Crystal record: TiVCr2N4 (Pmm2)

The starting structure is that of TiN (Fm-3m), with 1/2 of the Ti replaced by Cr and 1/4 of the Ti replaced by V in one ordered arrangement.

The geometry is from PBEsol (VASP, 520 eV cutoff) under symmetry constraints. Single-point runs followed with mBEEF (VASP). Values from the machine-learned potential PET-OMat-S follow a separate relaxation.

Computing times, on virtual CPUs of a shared AMD EPYC server
Method | k-points | One run
PBEsol (VASP) | 12×9×7 | not given
r2SCAN (VASP) | 12×9×7 | not given
mBEEF (VASP) | 12×9×7 | not given
HSE06 (VASP) | 7×5×4 | not given
PET-OMat-S | n/a | under 1 s on 1 CPU
PBEsol+DMFT (w2dynamics) | 14×10×8 | 13 min on 16 CPUs
One run is the wall time to compute the 8-atom cell from scratch, at fixed geometry with those k-points, plus any analysis of its bands, orbitals and charges, which differs between methods. DMFT's k-points and times are for primitive cells, which can have fewer atoms, and one run covers its bands and all the iterations of its loop.

A machine-learned potential finds that this structure, once disturbed, distorts and gains at least 14 meV per atom. mBEEF is a meta-GGA that was fitted to molecules, solids and adsorption together. The density of states is a broadened average over interpolated bands, and can be 20% or more from the value at the Fermi level itself. Bulk TiVCr2N4 was computed with parallel spins. At its relaxed geometry under PBEsol, one antiparallel start ends about 110 meV per magnetic atom higher, and no other order was tried. The k-mesh alone can make changes of about 3% in the density of states, so its trend here is hardly resolved.

Orthorhombic, Pmm2 (No. 25), with a = 2.953 Å, b = 4.109 Å, c = 5.713 Å
N 1b (0, 1/2, 0.514), 1c (1/2, 0, 0.246), 1b (0, 1/2, 0.006), 1c (1/2, 0, 0.732)
Ti 1a (0, 0, 0.990)
V 1d (1/2, 1/2, 0.270)
Cr 1d (1/2, 1/2, 0.757), 1a (0, 0, 0.484)

At 0 K, PET-OMat-S finds it unstable, with imaginary vibration at the zone centre (down to 161i cm⁻¹).

Property | Method and value
Formation energy (eV/atom) | PET-OMat-S gives −0.928
Spin moment per atom (μB) | mBEEF gives 0.82
Volume per atom (Å³) | PET-OMat-S gives 8.87
Density of states at E_F (states/eV per atom) | mBEEF gives 0.52

Dynamical mean-field theory (PBEsol+DMFT in w2dynamics; U = 5.7 eV and J = 0.7 eV on Cr d; U = 4.6 eV and J = 0.57 eV on Ti d; U = 5.8 eV and J = 0.64 eV on V d; a static U of 6 eV on N p) describes the paramagnet at 600 K. Such results depend on U and J, and some true Mott insulators stay metals. The paramagnet is a bad metal, in which d electrons of Cr scatter too strongly to form quasiparticles, so it has no mass enhancement. It has unscreened d moments of up to 2.4 μB.